Relaxed structures: Ca2BiSb2

In Ca2BiSb2, every Bi atom was replaced by P, As, Sn or Pb. Each began in the structure of Ca2BiSb2, and the atoms and the lattice relaxed within its symmetry.

Ca2BiSb2 (Immm), relaxed in optB86b-vdW (VASP):
{"group": "Immm", "cell": {"a": 4.365, "b": 7.755, "c": 8.865}, "sites": [["Bi", "2b", 0, 0.5, 0.5], ["Ca", "4i", 0, 0, 0.2808], ["Sb", "4g", 0, 0.3003, 0]]}

Ca2BiSb2 (Immm), relaxed in BEEF-vdW (VASP):
{"group": "Immm", "cell": {"a": 4.446, "b": 7.862, "c": 9.059}, "sites": [["Bi", "2b", 0, 0.5, 0.5], ["Ca", "4i", 0, 0, 0.2816], ["Sb", "4g", 0, 0.3001, 0]]}

Ca2BiSb2 (Immm), relaxed in r2SCAN+SOC (our DFT code):
{"group": "Immm", "cell": {"a": 4.413, "b": 7.762, "c": 8.919}, "sites": [["Bi", "2b", 0, 0.5, 0.5], ["Ca", "4i", 0, 0, 0.2794], ["Sb", "4g", 0, 0.3032, 0]]}

Ca2BiSb2 (Immm), relaxed in HISS (our DFT code):
{"group": "Immm", "cell": {"a": 4.35, "b": 7.717, "c": 9.064}, "sites": [["Bi", "2b", 0, 0.5, 0.5], ["Ca", "4i", 0, 0, 0.2785], ["Sb", "4g", 0, 0.3021, 0]]}

Ca2BiSb2 (Immm), relaxed in LDA (CP2K):
{"group": "Immm", "cell": {"a": 4.287, "b": 7.644, "c": 8.763}, "sites": [["Bi", "2b", 0, 0.5, 0.5], ["Ca", "4i", 0, 0, 0.2799], ["Sb", "4g", 0, 0.3012, 0]]}

Ca2PSb2 (Immm), unstable to distortion according to a learned potential, relaxed in PBEsol (our DFT code):
{"group": "Immm", "cell": {"a": 3.679, "b": 7.763, "c": 8.825}, "sites": [["Ca", "4i", 0, 0, 0.2574], ["P", "2b", 0, 0.5, 0.5], ["Sb", "4g", 0, 0.2845, 0]]}

Ca2PSb2 (Immm), unstable to distortion according to a learned potential, relaxed in optB86b-vdW (VASP):
{"group": "Immm", "cell": {"a": 3.727, "b": 7.836, "c": 8.833}, "sites": [["Ca", "4i", 0, 0, 0.2566], ["P", "2b", 0, 0.5, 0.5], ["Sb", "4g", 0, 0.2864, 0]]}

Ca2PSb2 (Immm), unstable to distortion according to a learned potential, relaxed in r2SCAN+SOC (our DFT code):
{"group": "Immm", "cell": {"a": 3.748, "b": 7.868, "c": 8.89}, "sites": [["Ca", "4i", 0, 0, 0.2583], ["P", "2b", 0, 0.5, 0.5], ["Sb", "4g", 0, 0.2825, 0]]}

Ca2PSb2 (Immm), unstable to distortion according to a learned potential, relaxed in HSE06 (our DFT code):
{"group": "Immm", "cell": {"a": 3.718, "b": 7.867, "c": 8.921}, "sites": [["Ca", "4i", 0, 0, 0.2582], ["P", "2b", 0, 0.5, 0.5], ["Sb", "4g", 0, 0.2803, 0]]}

Ca2AsSb2 (Immm), relaxed in PBEsol (our DFT code):
{"group": "Immm", "cell": {"a": 3.805, "b": 7.781, "c": 8.876}, "sites": [["As", "2b", 0, 0.5, 0.5], ["Ca", "4i", 0, 0, 0.2613], ["Sb", "4g", 0, 0.2896, 0]]}

Ca2AsSb2 (Immm), relaxed in optB86b-vdW (VASP):
{"group": "Immm", "cell": {"a": 3.845, "b": 7.872, "c": 8.882}, "sites": [["As", "2b", 0, 0.5, 0.5], ["Ca", "4i", 0, 0, 0.2613], ["Sb", "4g", 0, 0.2903, 0]]}

Ca2AsSb2 (Immm), relaxed in r2SCAN+SOC (our DFT code):
{"group": "Immm", "cell": {"a": 3.864, "b": 7.888, "c": 8.943}, "sites": [["As", "2b", 0, 0.5, 0.5], ["Ca", "4i", 0, 0, 0.2617], ["Sb", "4g", 0, 0.2881, 0]]}

Ca2AsSb2 (Immm), relaxed in HSE06 (our DFT code):
{"group": "Immm", "cell": {"a": 3.838, "b": 7.902, "c": 8.975}, "sites": [["As", "2b", 0, 0.5, 0.5], ["Ca", "4i", 0, 0, 0.2624], ["Sb", "4g", 0, 0.2855, 0]]}

Ca2SnSb2 (Immm), relaxed in PBEsol (our DFT code):
{"group": "Immm", "cell": {"a": 4.359, "b": 7.333, "c": 8.909}, "sites": [["Ca", "4i", 0, 0, 0.2822], ["Sb", "4g", 0, 0.2959, 0], ["Sn", "2b", 0, 0.5, 0.5]]}

Ca2SnSb2 (Immm), relaxed in optB86b-vdW (VASP):
{"group": "Immm", "cell": {"a": 4.387, "b": 7.427, "c": 8.917}, "sites": [["Ca", "4i", 0, 0, 0.2822], ["Sb", "4g", 0, 0.2961, 0], ["Sn", "2b", 0, 0.5, 0.5]]}

Ca2SnSb2 (Immm), relaxed in r2SCAN+SOC (our DFT code):
{"group": "Immm", "cell": {"a": 4.396, "b": 7.419, "c": 9.038}, "sites": [["Ca", "4i", 0, 0, 0.2814], ["Sb", "4g", 0, 0.2964, 0], ["Sn", "2b", 0, 0.5, 0.5]]}

Ca2SnSb2 (Immm), relaxed in HSE06 (our DFT code):
{"group": "Immm", "cell": {"a": 4.404, "b": 7.405, "c": 9.05}, "sites": [["Ca", "4i", 0, 0, 0.2823], ["Sb", "4g", 0, 0.2966, 0], ["Sn", "2b", 0, 0.5, 0.5]]}

Ca2PbSb2 (Immm), relaxed in PBEsol (our DFT code):
{"group": "Immm", "cell": {"a": 4.486, "b": 7.347, "c": 8.888}, "sites": [["Ca", "4i", 0, 0, 0.2851], ["Pb", "2b", 0, 0.5, 0.5], ["Sb", "4g", 0, 0.2991, 0]]}

Ca2PbSb2 (Immm), relaxed in optB86b-vdW (VASP):
{"group": "Immm", "cell": {"a": 4.515, "b": 7.444, "c": 8.89}, "sites": [["Ca", "4i", 0, 0, 0.2854], ["Pb", "2b", 0, 0.5, 0.5], ["Sb", "4g", 0, 0.2993, 0]]}

Ca2PbSb2 (Immm), relaxed in BEEF-vdW (VASP):
{"group": "Immm", "cell": {"a": 4.608, "b": 7.548, "c": 9.082}, "sites": [["Ca", "4i", 0, 0, 0.2869], ["Pb", "2b", 0, 0.5, 0.5], ["Sb", "4g", 0, 0.2996, 0]]}

Ca2PbSb2 (Immm), relaxed in r2SCAN+SOC (our DFT code):
{"group": "Immm", "cell": {"a": 4.51, "b": 7.477, "c": 8.987}, "sites": [["Ca", "4i", 0, 0, 0.2829], ["Pb", "2b", 0, 0.5, 0.5], ["Sb", "4g", 0, 0.3016, 0]]}

Ca2PbSb2 (Immm), relaxed in HSE06 (our DFT code):
{"group": "Immm", "cell": {"a": 4.524, "b": 7.421, "c": 9.043}, "sites": [["Ca", "4i", 0, 0, 0.2849], ["Pb", "2b", 0, 0.5, 0.5], ["Sb", "4g", 0, 0.3001, 0]]}

Ca2PbSb2 (Immm), relaxed in HISS (our DFT code):
{"group": "Immm", "cell": {"a": 4.524, "b": 7.4, "c": 9.066}, "sites": [["Ca", "4i", 0, 0, 0.2844], ["Pb", "2b", 0, 0.5, 0.5], ["Sb", "4g", 0, 0.3006, 0]]}

Ca2PbSb2 (Immm), relaxed in LDA (CP2K):
{"group": "Immm", "cell": {"a": 4.403, "b": 7.299, "c": 8.806}, "sites": [["Ca", "4i", 0, 0, 0.2839], ["Pb", "2b", 0, 0.5, 0.5], ["Sb", "4g", 0, 0.2984, 0]]}
